Relaxed structures: SrCuO2

In SrCuO2, one Sr atom in 8 was replaced by K or Ba. All runs used one cell of 32 atoms, in which the atoms and the lattice relaxed.

K substituting for Sr in SrCuO2 (Cmcm), 1 in 8, relaxed in PBEsol:
32
Lattice="0 0 7.7565 7.2189 -0.0009 -3.8782 1.8037 8.0521 -3.8782" pbc="T T T"
Cu 5.379 7.037 -4.848
O 7.302 2.875 -2.995
Cu 7.252 1.007 -2.908
Sr 3.619 5.317 -2.894
Sr 7.209 5.322 -2.901
O 1.808 7.17 -2.908
O 5.413 7.192 -2.902
O 3.497 0.843 -0.97
O 7.328 0.844 -0.97
Sr 1.833 2.711 -0.97
K 5.416 2.682 -0.97
O 1.816 5.176 -0.97
O 5.416 5.257 -0.97
Cu 1.839 7.042 -0.97
Cu 5.419 7.091 -0.97
Cu 3.576 1.026 0.964
Cu 7.252 1.007 0.969
O 3.521 2.889 1.047
Sr 3.619 5.317 0.955
Sr 7.209 5.322 0.962
O 1.808 7.17 0.969
O 5.413 7.192 0.963
O 7.302 2.875 1.056
O 3.622 0.897 2.909
O 7.205 0.856 2.909
Sr 1.77 2.715 2.909
Sr 5.419 2.693 2.909
O 1.786 5.177 2.909
O 5.418 5.161 2.909
Cu 1.799 7.041 2.909
O 3.521 2.889 4.77
Cu 3.576 1.026 4.853

Ba substituting for Sr in SrCuO2 (Cmcm), 1 in 8, relaxed in PBEsol:
32
Lattice="0 0 7.8632 7.2459 -0.0001 -3.9316 1.8114 8.0184 -3.9316" pbc="T T T"
Cu 5.39 7.012 -4.915
Cu 7.315 0.989 -2.959
O 7.299 2.879 -3.003
Sr 3.616 5.334 -2.958
Sr 7.253 5.353 -2.964
O 1.83 7.126 -2.951
O 5.417 7.122 -2.942
O 3.488 0.862 -0.983
O 7.383 0.873 -0.983
Ba 5.435 2.644 -0.983
Sr 1.787 2.706 -0.983
O 1.821 5.154 -0.983
O 5.436 5.182 -0.983
Cu 1.864 7.027 -0.983
Cu 5.43 7.043 -0.983
Cu 3.553 0.984 0.991
Cu 7.315 0.989 0.993
O 3.568 2.871 1.033
O 7.299 2.879 1.037
Sr 3.616 5.334 0.992
Sr 7.253 5.353 0.998
O 1.83 7.126 0.986
O 5.417 7.122 0.976
O 3.625 0.895 2.949
O 7.241 0.887 2.949
Sr 1.833 2.71 2.949
Sr 5.436 2.665 2.949
O 5.437 5.13 2.949
O 1.798 5.157 2.949
Cu 1.81 7.031 2.949
Cu 3.553 0.984 4.906
O 3.568 2.871 4.864
